V2PO5 (C2/c)

The starting structure is Materials Project mp-19007.

Method
VASP relaxed the atoms and the lattice in PBE+U, with PBE PAW potentials (O, P, V_pv), a 520 eV cutoff, Gaussian smearing of 0.05 eV, U = 3.25 eV on V d and 5×5×4 k-points along the computed cell's own vectors. r2SCAN was run once at that geometry, with no U, from the same starting spins. The spins are collinear and spin–orbit coupling is left out, so no moment has an orbital part. An atom's moment is the part within a sphere round it, so the atoms' moments needn't add up to the cell's. In a test, such moments on V to Ni lay typically 0.2 to 0.4 μB from measured ordered moments. In a test, a search of spin orders like the one below ended with antiparallel spins for three in four known antiferromagnets, and with parallel ones for seven in eight ferromagnets.

Computing times, on virtual CPUs of a shared server
Method | k-points | Work | Runs | Total CPU time
PBE+U (VASP) | 5×5×4 | 1 cell of 16 atoms, relaxed | 6 | 96 min
r2SCAN (VASP) | 5×5×4 | 1 cell of 16 atoms, fixed geometry | 1 | 31 min
A total includes any relaxation, mostly from another method's geometry, and further runs for band edges, spin states, other properties or references, whose cells and meshes can differ.

The PBE+U formation energy is against the pure elements, each relaxed by the same method but with no U on V. It includes the fitted corrections of Wang et al. (2021) that the Materials Project uses: −0.687 eV for each O and −1.700 eV for each V. In a test on known compounds, such values lay typically 0.05 eV per atom from measured enthalpies, and over 0.18 in one case of ten. It doesn't show whether the crystal is stable against other compounds.

Structure
The crystal is monoclinic (C2/c). Its 16-atom cell in fractional coordinates:
a, b, c = 5.475, 5.475, 7.379 Å; α, β, γ = 111.64°, 111.64°, 90.02°
O 0.1175 0.8825 0.75
O 0.8825 0.1175 0.25
O 0.6796 0.6924 0.3783
O 0.3076 0.3204 0.1217
O 0.3022 0.7892 0.1109
O 0.3204 0.3076 0.6217
O 0.2108 0.6978 0.3891
O 0.6978 0.2108 0.8891
O 0.6924 0.6796 0.8783
O 0.7892 0.3022 0.6109
P 0.6252 0.3748 0.75
P 0.3748 0.6252 0.25
V 0 0 0
V 0.5 0 0
V 0 0.5 0.5
V 0 0 0.5

Spin moments in μB, in the same order of atoms:
PBE+U: −0.06 −0.06 0.00 0.00 0.00 0.00 0.00 0.00 0.00 0.00 0.02 0.02 2.22 2.45 2.45 2.22
r2SCAN: −0.05 −0.05 0.00 0.00 0.00 0.00 0.00 0.00 0.00 0.00 0.02 0.02 2.24 2.35 2.35 2.24

Results
Property | Method and value
Net spin moment of the 16-atom cell | PBE+U gives 10.00 μB, r2SCAN gives 10.00 μB
Formation energy | PBE+U gives −2.610 eV/atom
Volume | PBE+U gives 11.80 Å³ per atom

In PBE+U the state given has parallel spins, and a gap at the computed k-points. Its spins started with sizes of 3 μB on V. The crystal was first relaxed from a start with parallel spins, and two other patterns of signs were then tried at that geometry. The first state is the one given. The nearest other had antiparallel spins that cancel, and lay 14 meV per atom of V above it. An order that wasn't tried may lie lower. The relaxation kept the symmetry of the atoms and their starting spins. Any distortions of under 0.02 Å were then averaged out.

Experiment
The measured ordered moment of V is 1.2 μB at 4 K (Xing et al., 2017; it includes the orbital moment), while PBE+U gives 2.45 μB. The measured saturation moment per atom is 0.0675 μB at 2 K (Xing et al., 2017; it includes the orbital moment), while PBE+U gives 0.62 μB.